Crystal record: SrAl2Ge2O8 (P-3)

The starting structure is a calculated one, made by putting other elements into a structure from the Materials Project or the Crystallography Open Database and relaxing it with the learned potential PET-OMat.

Method
r2SCAN: meta-GGA DFT (our DFT code), gave the structure
HSE06: hybrid DFT (our DFT code), at the r2SCAN geometry
PBEsol: plane-wave DFT (our DFT code), relaxed for itself

Computing times, on virtual CPUs of a shared AMD EPYC server
Method | k-points | One run
r2SCAN (our DFT code) | 6×6×4 | 28 s on 1 CPU
PBEsol (our DFT code) | 6×6×4 | 24 s on 1 CPU
r2SCAN (our DFT code, second run) | 6×6×4 | 21 s on 1 CPU
LC-ωPBE (VASP) | 3×3×2 | not given
HSE06 (our DFT code) | 3×3×2 | 33 s on 1 CPU
HSE06+BSE (VASP) | 6×6×4 | not given
One run is the wall time to compute the 13-atom cell from scratch, at fixed geometry with those k-points, plus any analysis of its bands, orbitals and charges, which differs between methods. The time of a method with +BSE in its name includes its semilocal bands and screening, but not the run whose gap it borrows.

Structure
Trigonal, P-3 (No. 147), with a = 5.314 Å, c = 7.766 Å
O 2d (2/3, 1/3, 0.499), 6g (0.3927, 0.0007, 0.196)
Al 2d (1/3, 2/3, 0.282)
Ge 2d (2/3, 1/3, 0.281)
Sr 1a (0, 0, 0)

Sr has 6 O at 2.58 Å; Al has 4 O at 1.70 to 1.77 Å; Ge has 4 O at 1.70 to 1.76 Å.

Properties
Band gap (eV): r2SCAN gives 4.56, HSE06 gives 5.73, PBEsol gives 3.79
Formation energy (eV/atom): r2SCAN gives −2.670, PBEsol gives −2.490
Volume per atom (Å³): r2SCAN gives 14.61, PBEsol gives 14.61
Mean static permittivity: r2SCAN gives 6.8, PBEsol gives 7.6
Bulk modulus (GPa): PBEsol gives 88
Harmonic-mean electron mass (m_e): r2SCAN gives 0.444, PBEsol gives 0.436

In r2SCAN the gap is indirect; the valence edge is mainly O p. LC-ωPBE typically makes a semiconductor's gap 4.5 eV too wide. The hybrid LC-ωPBE in the program VASP disagrees on the band gap, giving 11.45 eV. AK13 in the program VASP disagrees on the harmonic-mean electron mass, giving 0.659 m_e. Excitons were added by the Bethe-Salpeter equation (HSE06+BSE, in VASP), on PBEsol bands moved rigidly to the gap of HSE06. In tests, such excitons' binding energies lay up to 35% above those of published calculations. The ions are held still. In a polar crystal their screening weakens the real binding, at times severalfold if it is well under 1 eV. The equation's k-mesh and limited bands can put its refractive index 5% off, or 10% near the absorption edge. HSE06's gap is often 1 to 3 eV too narrow in a wide-gap crystal, and about 1 eV in a thin film, which puts the excitons too low by as much, and an index up to 15% too high. In HSE06+BSE, the lowest direct exciton's binding energy is 0.94 eV, the lowest bright exciton's energy is 4.91 eV and the mean refractive index at 589 nm is 1.70. The binding energy counts from the smallest direct gap, and that exciton is bright.

Stability
At 0 K, r2SCAN finds no imaginary vibration at the zone centre.